Relaxed structures: RuWN2

One point defect at a time was put into RuWN2: N vacancy (next to 1 Ru and 3 W); Ru vacancy. The perfect cell has 36 atoms. Its lattice was held, and the atoms relaxed.

RuWN2 (P3m1), relaxed in PBE (VASP):
{"group": "P3m1", "cell": {"a": 2.891, "c": 6.396}, "sites": [["N", "1b", "1/3", "2/3", 0.0335], ["N", "1c", "2/3", "1/3", 0.5225], ["Ru", "1b", "1/3", "2/3", 0.3509], ["W", "1c", "2/3", "1/3", 0.843]]}

A neutral N vacancy (next to 1 Ru and 3 W) in RuWN2 (P3m1), 36-atom cell, relaxed in PBE (VASP):
{"group": "R3m", "cell": {"a": 8.672, "c": 19.188}, "sites": [["N", "3a", 0, 0, 0.0982], ["N", "3a", 0, 0, 0.4346], ["N", "9b", 0.1058, 0.2116, 0.6054], ["N", "9b", 0.1074, 0.5537, 0.5998], ["N", "9b", 0.1092, 0.5546, 0.9377], ["N", "18c", 0.0016, 0.3367, 0.7671], ["Ru", "3a", 0, 0, 0.3282], ["Ru", "3a", 0, 0, 0.6697], ["Ru", "3a", 0, 0, 0.991], ["Ru", "18c", 0.0009, 0.3335, 0.661], ["W", "9b", 0.1092, 0.2183, 0.826], ["W", "9b", 0.11, 0.22, 0.1637], ["W", "9b", 0.1109, 0.2218, 0.4984]]}

A neutral Ru vacancy in RuWN2 (P3m1), 36-atom cell, relaxed in PBE (VASP):
{"group": "R3m", "cell": {"a": 8.672, "c": 19.188}, "sites": [["N", "3a", 0, 0, 0.1028], ["N", "3a", 0, 0, 0.4299], ["N", "3a", 0, 0, 0.7785], ["N", "9b", 0.0863, 0.5432, 0.2659], ["N", "9b", 0.1011, 0.5506, 0.9395], ["N", "9b", 0.1092, 0.5546, 0.603], ["N", "18c", 0.0003, 0.3306, 0.0995], ["Ru", "3a", 0, 0, 0.3239], ["Ru", "3a", 0, 0, 0.9945], ["Ru", "18c", 0.0088, 0.3385, 0.6604], ["W", "9b", 0.1027, 0.5514, 0.4953], ["W", "9b", 0.1097, 0.5549, 0.8326], ["W", "9b", 0.1103, 0.2207, 0.4968]]}
